Trigonal Mn6ZnSi4 from first principles

The starting structure is that of LiFe6Ge4 (R-3m), with Fe replaced by Mn, Li replaced by Zn, and Ge replaced by Si.

VASP relaxed the atoms and the lattice in PBE, with PBE PAW potentials (Si, Mn_pv, Zn), a 520 eV cutoff, Gaussian smearing of 0.1 eV and 6×6×6 k-points along the computed cell's own vectors. The spins are collinear and spin–orbit coupling is left out, so no moment has an orbital part. An atom's moment is the part within a sphere round it, so the atoms' moments needn't add up to the cell's. In a test, such moments on V to Ni lay typically 0.2 to 0.4 μB from measured ordered moments. In a test, a search of spin orders like the one below ended with antiparallel spins for three in four known antiferromagnets, and with parallel ones for seven in eight ferromagnets.

Computing times, on virtual CPUs of a shared server
Method | k-points | Work | Runs | Total CPU time
PBE (VASP) | 6×6×6 | 1 cell of 11 atoms, relaxed | 6 | 6.8 h
A total includes any relaxation, mostly from another method's geometry, and further runs for band edges, spin states, other properties or references, whose cells and meshes can differ.

A machine-learned potential finds that the relaxed structure, once disturbed, distorts and gains about 27 meV per atom or more. The PBE formation energy is against the pure elements, each relaxed by the same method, and has no fitted corrections. In a test on known compounds, such values lay typically 0.05 eV per atom from measured enthalpies, and over 0.18 in one case of ten. It doesn't show whether the crystal is stable against other compounds.

The crystal is trigonal, R-3m (No. 166, hexagonal axes), with a = 5.026 Å, c = 18.771 Å. These and the sites are of the conventional cell, and the computed one has 11 atoms.

Element | Site | Position | Spin moment in PBE (μB)
Si | 6c | 0, 0, 0.1282 | −0.10
Si | 6c | 0, 0, 0.3322 | −0.08
Mn | 18h | 0.0069, 0.5034, 0.1038 | 1.76
Zn | 3a | 0, 0, 0 | −0.02

Net spin moment of the 11-atom cell: PBE gives 10.18 μB
Formation energy: PBE gives −0.155 eV/atom
Volume: PBE gives 12.44 Å³ per atom

In PBE the state given has parallel spins, and no gap or one of under 0.1 eV. Its spins started with sizes of 4 μB on Mn. The crystal was first relaxed from a start with parallel spins, and two other patterns of signs were then tried at that geometry. The first state is the one given. The nearest other had antiparallel spins that cancel, and lay 8 meV per atom of Mn above it. So small a difference leaves the true order open. The relaxation kept the symmetry of the atoms and their starting spins. Any distortions of under 0.02 Å were then averaged out.